Relaxed structures: In2BiO5

Films of In2BiO5 were cut with (100) or (110) faces. Each has the bulk's composition, and bare surfaces. Indices refer to the conventional cell of the ordered crystal (C2/c). The in-plane lattice was held at the bulk's, and all atoms relaxed.

The (100) surface of In2BiO5 (C2/c), 10.3 Å film, relaxed in r2SCAN:
32
Lattice="5.7081 0 0 0 7.7134 0 0 0 22.0096" pbc="T T F"
O 3.827 1.456 6.504
O 1.881 5.313 6.504
In 5.603 0.774 7.225
In 0.105 4.63 7.225
O 0.893 2.647 7.506
O 4.815 6.504 7.506
Bi 2.864 1.977 8.291
Bi 2.844 5.834 8.291
O 1.625 0.029 8.391
O 4.083 3.885 8.391
O 4.845 1.199 9.297
O 0.864 5.056 9.297
In 0.02 3.113 9.888
In 5.688 6.97 9.888
O 1.957 2.405 10.291
O 3.751 6.262 10.291
O 4.811 3.347 11.719
O 0.897 7.204 11.719
In 2.874 2.639 12.121
In 2.834 6.495 12.121
O 3.718 0.696 12.712
O 1.991 4.553 12.712
O 1.229 1.867 13.619
O 4.479 5.723 13.619
Bi 0.01 3.775 13.719
Bi 5.698 7.632 13.719
O 3.747 3.104 14.503
O 1.961 6.961 14.503
In 2.959 1.122 14.784
In 2.749 4.978 14.784
O 4.735 0.439 15.506
O 0.973 4.296 15.506

The (100) surface of In2BiO5 (C2/c), 10.3 Å film, relaxed in PBEsol:
32
Lattice="5.7095 0 0 0 7.7167 0 0 0 22.0096" pbc="T T F"
O 3.823 1.446 6.498
O 1.886 5.305 6.498
In 5.598 0.778 7.238
In 0.111 4.637 7.238
O 0.895 2.648 7.521
O 4.814 6.506 7.521
Bi 2.869 1.972 8.296
Bi 2.841 5.83 8.296
O 1.621 0.027 8.393
O 4.088 3.885 8.393
O 4.836 1.197 9.306
O 0.874 5.055 9.306
In 0.027 3.104 9.887
In 5.682 6.963 9.887
O 1.965 2.398 10.293
O 3.745 6.256 10.293
O 4.819 3.357 11.717
O 0.89 7.215 11.717
In 2.882 2.65 12.122
In 2.827 6.508 12.122
O 3.728 0.699 12.704
O 1.981 4.558 12.704
O 1.234 1.869 13.616
O 4.476 5.727 13.616
Bi 0.014 3.783 13.714
Bi 5.695 7.641 13.714
O 3.75 3.106 14.489
O 1.959 6.965 14.489
In 2.966 1.117 14.772
In 2.743 4.976 14.772
O 4.741 0.45 15.511
O 0.969 4.308 15.511

The (110) surface of In2BiO5 (C2/c), 10.0 Å film, relaxed in r2SCAN:
32
Lattice="7.7134 -0.002 0 -1.9409 5.873 0 0 0 22.212" pbc="T T F"
O 5.125 1.034 6.334
O 5.632 4.554 6.907
In 3.684 5.158 7.045
O 3.369 3.108 7.067
O 0.486 3.32 7.433
Bi 5.418 2.469 7.819
In -0.403 5.01 7.974
O 1.473 0.993 8.602
Bi 2.054 2.961 8.676
O 2.483 5.055 8.94
O 3.819 2.317 9.656
O -1.226 4.472 9.934
O 6.466 1.268 9.984
In 0.649 0.576 10.546
O 1.202 2.856 10.633
In 4.727 0.383 10.786
In -0.893 3.033 11.426
O 2.632 0.56 11.579
In 3.185 2.84 11.666
O 5.081 2.146 12.228
O 3.119 4.817 12.278
O 0.015 1.099 12.556
O -0.59 4.233 13.272
Bi 1.78 0.455 13.536
O 2.361 2.423 13.61
In 2.296 4.278 14.238
Bi 6.129 0.945 14.393
O 3.347 0.095 14.779
O 0.464 0.308 15.145
In 5.922 4.129 15.167
O 3.974 4.732 15.305
O 6.422 2.379 15.878

The (110) surface of In2BiO5 (C2/c), 10.0 Å film, relaxed in PBEsol:
32
Lattice="7.7167 0.0004 0 -1.9399 5.8712 0 0 0 22.212" pbc="T T F"
O 5.236 1.068 6.37
O 5.707 4.565 6.938
O 3.42 3.133 7.071
In 3.763 5.183 7.092
O 0.468 3.257 7.444
Bi 5.507 2.497 7.875
In -0.302 5.004 7.993
O 1.463 0.987 8.593
Bi 2.088 2.949 8.663
O 2.422 5.073 8.915
O 3.847 2.318 9.677
O -1.209 4.461 9.936
O 6.455 1.259 9.965
In 0.649 0.573 10.535
O 1.211 2.848 10.626
In 4.708 0.383 10.777
In -0.871 3.033 11.436
O 2.625 0.568 11.586
In 3.187 2.843 11.677
O 5.098 2.157 12.247
O 3.105 4.827 12.276
O -0.011 1.098 12.535
O -0.526 4.215 13.298
Bi 1.749 0.467 13.549
O 2.374 2.429 13.619
In 2.199 4.283 14.219
Bi 6.047 0.92 14.337
O 3.369 0.16 14.768
O 0.417 0.283 15.141
In 5.85 4.105 15.12
O 3.906 4.723 15.274
O 6.317 2.349 15.842
